ZrMoSiGe (P4/mmm)

This crystal was derived from ZrTiSiGe (Pmm2; itself made from TiSi by substitution) by replacing Ti by Mo.

How was it computed?
Structure relaxed by PBEsol in the program Quantum ESPRESSO. Relaxed separately: the machine-learned potential PET-OMAD-S.

Computing times, on virtual CPUs of a shared server
Method | k-points | One run
PBEsol (Quantum ESPRESSO) | 10×5×9 | 1.8 min on 8 CPUs
PET-OMAD-S | n/a | under 1 s on 1 CPU
One run is the wall time to compute the 8-atom cell from scratch, at fixed geometry with those k-points, plus any analysis of its bands, orbitals and charges, which differs between methods.

The cell's proportions changed by 37% as it relaxed. A machine-learned potential finds that this structure, once disturbed, distorts and gains at least 145 meV per atom. The density of states is a broadened average over interpolated bands, and can be 20% or more from the value at the Fermi level itself.

Where are the atoms?
data_ZrMoSiGe
_symmetry_space_group_name_H-M 'P4/mmm'
_symmetry_Int_Tables_number 123
_cell_length_a 4.445
_cell_length_b 4.445
_cell_length_c 6.473
_cell_angle_alpha 90
_cell_angle_beta 90
_cell_angle_gamma 90
loop_
_atom_site_label
_atom_site_fract_x
_atom_site_fract_y
_atom_site_fract_z
Si1 0 0 0.2966
Mo1 0 0.5 0.5
Ge1 0.5 0.5 0.2807
Zr1 0 0.5 0

What does the calculation predict?
Property | PBEsol | PET-OMAD-S
Formation energy (eV/atom) | −0.379 | −0.374
Volume per atom (Å³) | 15.99 | 16.04
Bulk modulus (GPa) | n/a | 153
Density of states at E_F (states/eV per atom) | 0.70 | n/a

It has no band gap in PBEsol, and the states at the Fermi level are mainly Mo d and Zr d.

What is known of its stability?
At 0 K, PET-OMAD-S finds it unstable, with imaginary vibration in a supercell of 64 atoms (down to 77i cm⁻¹).